Crystal record: Co3NiCu3Zn (P-6m2)

The starting structure is that of Pd3Ni (P6_3/mmc), with half of the Ni replaced by Zn and Pd replaced by equal parts of Co and Cu in one ordered arrangement.

How was it computed?
We optimised the atoms and lattice with plane-wave PBEsol in GPAW, keeping the symmetry. We then ran r2SCAN (VASP) on the result. For comparison we relaxed it with the machine-learned potential MACE-MPA-0.

Computing times, on virtual CPUs of a shared server
Method | k-points | One run
PBEsol (GPAW) | 9×9×10 | 3.1 min on 8 CPUs
r2SCAN (VASP) | 9×9×10 | not given
MACE-MPA-0 | n/a | under 1 s on 1 CPU
One run is the wall time to compute the 8-atom cell from scratch, at fixed geometry with those k-points, plus any analysis of its bands, orbitals and charges, which differs between methods.

The density of states is a broadened average over interpolated bands, and can be 20% or more from the value at the Fermi level itself. The spins were started parallel, and another order may lie lower. The k-mesh alone can make changes of about 3% in the density of states, so its trend here is hardly resolved.

Where are the atoms?
The crystal is hexagonal (P-6m2). Its primitive cell in fractional coordinates:
a, b, c = 4.974, 4.974, 4.141 Å; α, β, γ = 90°, 90°, 120°
Co 0.8353 0.6706 0
Co 0.8353 0.1647 0
Co 0.3294 0.1647 0
Ni 0 0 0.5
Cu 0.5022 0.0044 0.5
Cu 0.5022 0.4978 0.5
Cu 0.9956 0.4978 0.5
Zn 0.3333 0.6667 0

What does the calculation predict?
Property | PBEsol | MACE-MPA-0 | r2SCAN
Formation energy (eV/atom) | 0.073 | 0.081 | n/a
Spin moment per atom (μB) | 0.62 | n/a | 0.71
Volume per atom (Å³) | 11.09 | 11.59 | n/a
Bulk modulus (GPa) | n/a | 161 | n/a
Density of states at E_F (states/eV per atom) | 0.81 | n/a | 0.67

It has no band gap in PBEsol, and the states at the Fermi level are mainly Co d.

What is known of its stability?
At 0 K, MACE-MPA-0 finds no imaginary vibration in a supercell of 64 atoms. In PBEsol it is unstable against its elements.